LiCuCl2 (P3m1)

The starting structure is that of CuCl (P6_3mc), with 1/2 of the Cu replaced by Li in one ordered arrangement.

The geometry is from PBE (VASP, 520 eV cutoff) under symmetry constraints. Single-point runs followed with r2SCAN (GPAW). Values from the machine-learned potential PET-OMAD-S follow a separate relaxation.

The crystal is trigonal (P3m1). Its primitive cell in extended XYZ format, in Å:
4
Lattice="3.8768 0 0 -1.9384 3.3574 0 0 0 6.2709" pbc="T T T"
Li 1.938 1.119 2.38
Cl 0 0 3.138
Cl 1.938 1.119 6.24
Cu 0 0 5.487

Li has 4 Cl at 2.36 to 2.41 Å; Cu has 4 Cl at 2.35 to 2.36 Å.

At 0 K, PBE finds no imaginary vibration at the zone centre.

Property | Method and value
Band gap (eV) | PBE gives 1.44, r2SCAN gives 1.79
Formation energy (eV/atom) | PBE gives −1.138, PET-OMAD-S gives −1.129
Volume per atom (Å³) | PBE gives 20.41, PET-OMAD-S gives 19.15
Mean static permittivity | PBE gives 6.2
Bulk modulus (GPa) | PBE gives 34, PET-OMAD-S gives 40
Harmonic-mean electron mass (m_e) | PBE gives 0.351
Mean electronic permittivity | PBE gives 3.43
Shear modulus (GPa) | PBE gives 10, PET-OMAD-S gives 8
Highest TO phonon at Γ (cm⁻¹) | PBE gives 328, PET-OMAD-S gives 355

In PBE the gap is direct; the valence edge is mainly Cu d; the conduction edge is mainly Cu s and Cl s. Local-orbital PBEsol+D3(BJ) in the program GPAW disagrees on the band gap, giving 0.97 eV.

Computing times, on virtual CPUs of a shared server
Method | k-points | One run
PBE (VASP) | 8×8×4 | not given
r2SCAN (GPAW) | 8×8×4 | 2.4 min on 2 CPUs
PET-OMAD-S | n/a | under 1 s on 1 CPU
One run is the wall time to compute the 4-atom cell from scratch, at fixed geometry with those k-points, plus any analysis of its bands, orbitals and charges, which differs between methods.